Computed properties of C8H6I2N2 (Pca21)

This crystal was built from C8H6Cl2N2 (Pca21) by replacing Cl by I.

Method
We optimised the atoms and lattice with plane-wave r2SCAN+D3(BJ) in our DFT code, keeping the symmetry. We then ran the hybrid DD-r2SCANH (VASP) on the result.

Computing times, on virtual CPUs of a shared AMD EPYC server
Method | k-points | One run
r2SCAN+D3(BJ) (our DFT code) | 2×4×2 | 97 s on 2 CPUs
r2SCAN+D3(BJ) (VASP) | 2×4×2 | not given
r2SCAN+rVV10 (VASP) | 2×4×2 | not given
MS-PBEl (VASP) | 2×4×2 | not given
DD-r2SCANH (VASP) | 1×2×1 | not given
One run is the wall time to compute the 72-atom cell from scratch, at fixed geometry with those k-points, plus any analysis of its bands, orbitals and charges, which differs between methods. One run of DD-r2SCANH (VASP) leaves out the run for its permittivity.

Spin-orbit coupling is left out of the properties listed below, though the crystal holds I. The formation energy's elemental references include diamond-cubic C and the I2 molecule. DD-r2SCANH is a dielectric-dependent global hybrid on r2SCAN, whose share of exact exchange is 1/ε∞. By the cell's electronic permittivity in r2SCAN, 1/ε∞ is 28.8%.

Properties
Property | Method and value
Band gap (eV) | r2SCAN+D3(BJ) gives 2.66, DD-r2SCANH gives 4.47
Formation energy (eV/atom) | r2SCAN+D3(BJ) gives −0.043
Volume per atom (Å³) | r2SCAN+D3(BJ) gives 13.16

In r2SCAN+D3(BJ) the gap is nearly direct; the valence edge is mainly C p and I p; the conduction edge is mainly I p and C p. The hybrid HSE06+D3 in the program VASP has no result, as it relaxes the crystal to another structure.

Stability
At 0 K, rVV10 in our DFT code finds no imaginary vibration at the zone centre.

Structure
data_C8H6I2N2
_symmetry_space_group_name_H-M 'Pca21'
_symmetry_Int_Tables_number 29
_cell_length_a 13.991
_cell_length_b 6.204
_cell_length_c 10.919
_cell_angle_alpha 90
_cell_angle_beta 90
_cell_angle_gamma 90
loop_
_atom_site_label
_atom_site_fract_x
_atom_site_fract_y
_atom_site_fract_z
H1 0.1381 0.1515 0.4899
H2 0.4292 0.6979 0.2897
H3 0.8613 0.1975 0.1672
H4 0.8273 0.1439 0.321
H5 0.1881 0.0697 0.0377
H6 0.2594 0.5134 0.4474
C1 0.1503 0.1309 0.3928
C2 0.2069 0.273 0.3271
C3 0.3567 0.7355 0.2589
C4 0.2215 0.2544 0.1996
C5 0.6212 0.0572 0.2001
C6 0.2972 0.5386 0.2568
C7 0.607 0.0347 0.327
C8 0.1785 0.0866 0.1354
N1 0.2777 0.4226 0.1584
N2 0.2563 0.4548 0.3607
I1 0.515 0.2397 0.4244
I2 0.0516 0.6998 0.1007